Relaxed structures: RuCoGeSi

The outermost plane of Ge on both faces of a (100) film of RuCoGeSi was replaced by Pd, Sn or Pb. The film has 24 atoms in its cell. They relaxed, at the in-plane lattice that an earlier step gave it.

A (100) film of RuCoGeSi, about 14 Å thick (on the ordered crystal's own axes), spin-polarized, relaxed in PBEsol:
24
Lattice="4.6775 0 0 0 4.6467 0 0 0 25.9769" pbc="T T F"
Ge 4.03 3.086 6.552
Ru 1.738 3.925 6.79
Si 3.065 0.846 7.859
Co 0.606 1.648 7.955
Si 0.753 3.818 8.822
Co 2.982 2.876 8.926
Ru 3.994 0.563 10.093
Ge 1.568 1.519 10.229
Ge 3.926 2.956 11.133
Ru 1.677 3.922 11.272
Co 0.626 1.599 12.496
Si 3.1 0.679 12.552
Si 0.761 3.727 13.425
Co 2.964 2.807 13.481
Ru 4.016 0.484 14.705
Ge 1.587 1.45 14.844
Ge 3.906 2.887 15.748
Ru 1.656 3.843 15.884
Co 0.644 1.53 17.051
Si 3.092 0.588 17.155
Co 2.945 2.758 18.022
Si 0.726 3.56 18.118
Ru 4.077 0.481 19.187
Ge 1.691 1.32 19.425

A (100) film of RuCoGeSi, about 14 Å thick (on the ordered crystal's own axes), with Pd for the outermost Ge, spin-polarized, relaxed in PBEsol:
24
Lattice="4.6775 0 0 0 4.6467 0 0 0 25.8725" pbc="T T F"
Pd 3.887 2.963 6.573
Ru 1.578 4.102 6.835
Si 3.327 0.822 7.676
Co 0.939 1.584 7.815
Si 0.61 3.705 8.804
Co 2.895 2.951 8.881
Ru 4.003 0.596 10.022
Ge 1.6 1.489 10.166
Ge 3.904 2.975 11.092
Ru 1.654 3.914 11.226
Co 0.598 1.592 12.431
Si 3.07 0.689 12.498
Co 2.936 2.814 13.441
Si 0.731 3.717 13.375
Ru 3.993 0.492 14.647
Ge 1.566 1.431 14.78
Ge 3.939 2.917 15.706
Ru 1.664 3.81 15.851
Co 0.557 1.455 16.991
Si 2.949 0.701 17.068
Co 3.278 2.822 18.058
Si 0.988 3.584 18.197
Ru 3.917 0.304 19.038
Pd 1.548 1.443 19.299

A (100) film of RuCoGeSi, about 14 Å thick (on the ordered crystal's own axes), with Sn for the outermost Ge, spin-polarized, relaxed in PBEsol:
24
Lattice="4.6775 0 0 0 4.6467 0 0 0 25.8725" pbc="T T F"
Sn 3.998 2.943 6.161
Ru 1.705 3.993 6.719
Si 3.084 0.809 7.85
Co 0.64 1.642 7.915
Si 0.727 3.8 8.747
Co 2.978 2.882 8.856
Ru 4.007 0.56 10.054
Ge 1.582 1.522 10.179
Ge 3.929 2.952 11.074
Ru 1.684 3.924 11.217
Co 0.628 1.599 12.444
Si 3.102 0.677 12.507
Co 2.967 2.807 13.429
Si 0.763 3.729 13.366
Ru 4.023 0.482 14.655
Ge 1.59 1.454 14.798
Ge 3.92 2.884 15.694
Ru 1.668 3.846 15.818
Co 0.639 1.524 17.016
Si 3.066 0.606 17.125
Co 2.979 2.764 17.958
Si 0.745 3.597 18.023
Ru 4.044 0.413 19.154
Sn 1.659 1.463 19.712

A (100) film of RuCoGeSi, about 14 Å thick (on the ordered crystal's own axes), with Pb for the outermost Ge, spin-polarized, relaxed in PBEsol:
24
Lattice="4.6775 0 0 0 4.6467 0 0 0 25.8725" pbc="T T F"
Pb 3.999 2.884 5.983
Ru 1.707 4.013 6.731
Si 3.093 0.806 7.863
Co 0.646 1.644 7.915
Si 0.709 3.794 8.741
Co 2.978 2.885 8.854
Ru 4.008 0.561 10.063
Ge 1.584 1.522 10.177
Ge 3.928 2.951 11.076
Ru 1.684 3.924 11.216
Co 0.629 1.598 12.445
Si 3.1 0.677 12.509
Co 2.967 2.808 13.427
Si 0.761 3.729 13.364
Ru 4.022 0.482 14.656
Ge 1.589 1.455 14.797
Ge 3.923 2.884 15.696
Ru 1.669 3.845 15.81
Co 0.64 1.521 17.019
Si 3.047 0.612 17.131
Co 2.985 2.762 17.958
Si 0.754 3.6 18.01
Ru 4.046 0.393 19.142
Pb 1.66 1.522 19.889
